Relaxed structures: NbMo2CN2

Biaxial strain was applied to NbMo2CN2 in the (11-20) plane. Positive strain is tensile. Indices refer to the conventional cell of the ordered crystal (P-6m2). The atoms and the rest of the lattice relaxed, so that the only stress is the imposed one.

NbMo2CN2 (P-6m2), -1% biaxial strain in the (11-20) plane, relaxed in PBEsol (VASP):
{"group": "Amm2", "cell": {"a": 8.362, "b": 2.912, "c": 4.963}, "sites": [["C", "2b", 0.5, 0, 0.666], ["Mo", "4c", 0.3352, 0, 0.0003], ["N", "4c", 0.1707, 0, 0.6663], ["Nb", "2a", 0, 0, 0.0006]]}

NbMo2CN2 (P-6m2), -0.5% biaxial strain in the (11-20) plane, relaxed in PBEsol (VASP):
{"group": "Amm2", "cell": {"a": 8.405, "b": 2.904, "c": 4.988}, "sites": [["C", "2b", 0.5, 0, 0.6664], ["Mo", "4c", 0.3352, 0, 0.0001], ["N", "4c", 0.1708, 0, 0.6665], ["Nb", "2a", 0, 0, 0.0003]]}

NbMo2CN2 (P-6m2), +0.5% biaxial strain in the (11-20) plane, relaxed in PBEsol (VASP):
{"group": "Amm2", "cell": {"a": 8.489, "b": 2.888, "c": 5.038}, "sites": [["C", "2b", 0.5, 0, 0.3331], ["Mo", "4c", 0.3354, 0, 0.0001], ["N", "4c", 0.171, 0, 0.3332], ["Nb", "2a", 0, 0, 0.0003]]}

NbMo2CN2 (P-6m2), +1% biaxial strain in the (11-20) plane, relaxed in PBEsol (VASP):
{"group": "Amm2", "cell": {"a": 8.531, "b": 2.88, "c": 5.063}, "sites": [["C", "2b", 0.5, 0, 0.3328], ["Mo", "4c", 0.3354, 0, 0.0002], ["N", "4c", 0.1711, 0, 0.3332], ["Nb", "2a", 0, 0, 0.0005]]}

NbMo2CN2 (P-6m2), +1% biaxial strain in the (11-20) plane, other dimensions held, relaxed in PBEsol (VASP):
{"group": "Amm2", "cell": {"a": 8.531, "b": 2.894, "c": 5.063}, "sites": [["C", "2b", 0.5, 0, 0.333], ["Mo", "4c", 0.3354, 0, 0.0001], ["N", "4c", 0.171, 0, 0.3333], ["Nb", "2a", 0, 0, 0.0003]]}
